Crystal record: AgCoGe (P4/nmm)

This crystal was derived from MgCoGe (P4/nmm) by replacing Mg by Ag.

Method
The DFT code relaxed the cell in r2SCAN, with the DFT code's soft PAW datasets, plane waves to 500 eV, Gaussian smearing of 0.1 eV. A copy was also relaxed with the hybrid HSE06, PBEsol and the machine-learned potential MACE-MPA-0.

Computing times, on virtual CPUs of a shared AMD EPYC server
Method | k-points | One run
r2SCAN | 9×9×6 | 35 s on 1 CPU
PBEsol | 9×9×6 | 26 s on 1 CPU
r2SCAN+rVV10 | 9×9×6 | 22 s on 1 CPU
HSE06 | 7×7×5 | 33 s on 4 CPUs
HISS | 7×7×5 | 33 s on 4 CPUs
MACE-MPA-0 | n/a | under 1 s on 1 CPU
PBEsol+DMFT (w2dynamics) | 12×12×8 | not given
One run is the wall time to compute the 6-atom cell from scratch, at fixed geometry with those k-points, plus any analysis of its bands, orbitals and charges, which differs between methods. DMFT's k-points and times are for primitive cells, which can have fewer atoms, and one run covers its bands and all the iterations of its loop.

The properties listed below are for a state with no moment on Co. HSE06 tends to make a metal's bands too wide and its moments too large, so a GGA is often nearer to measurement. The density of states is a broadened average over interpolated bands, and can be 20% or more from the value at the Fermi level itself.

Properties
Property | r2SCAN | HSE06 | PBEsol | MACE-MPA-0
Formation energy (eV/atom) | 0.076 | 0.164 | −0.073 | −0.017
Volume per atom (Å³) | 14.78 | 14.77 | 14.40 | 15.43
Bulk modulus (GPa) | n/a | 121 | 140 | 90
Density of states at E_F (states/eV per atom) | 0.20 | 0.13 | 0.22 | n/a
Shear modulus (GPa) | n/a | 38 | 29 | 24
Highest phonon at Γ (cm⁻¹) | 304 | 321 | 306 | 244

It has no band gap in r2SCAN, and the states at the Fermi level are mainly Co d and Ge p. It has none in HSE06 or HISS either. Dynamical mean-field theory (PBEsol+DMFT in w2dynamics; U = 7.3 eV and J = 0.88 eV on Co d) describes the paramagnet at 600 K. Such results depend on U and J. The paramagnet is a Fermi liquid. It has a mass enhancement of 1.3 and no large unscreened d moment.

Stability
At 0 K, r2SCAN finds no imaginary vibration at the zone centre. In r2SCAN it is unstable against its elements.

Structure
The crystal is tetragonal, P4/nmm (No. 129, origin choice 1), with a = 3.806 Å, c = 6.121 Å. Its sites are Ag 2c (1/2, 0, 0.354); Co 2a (0, 0, 0); Ge 2c (0, 1/2, 0.218).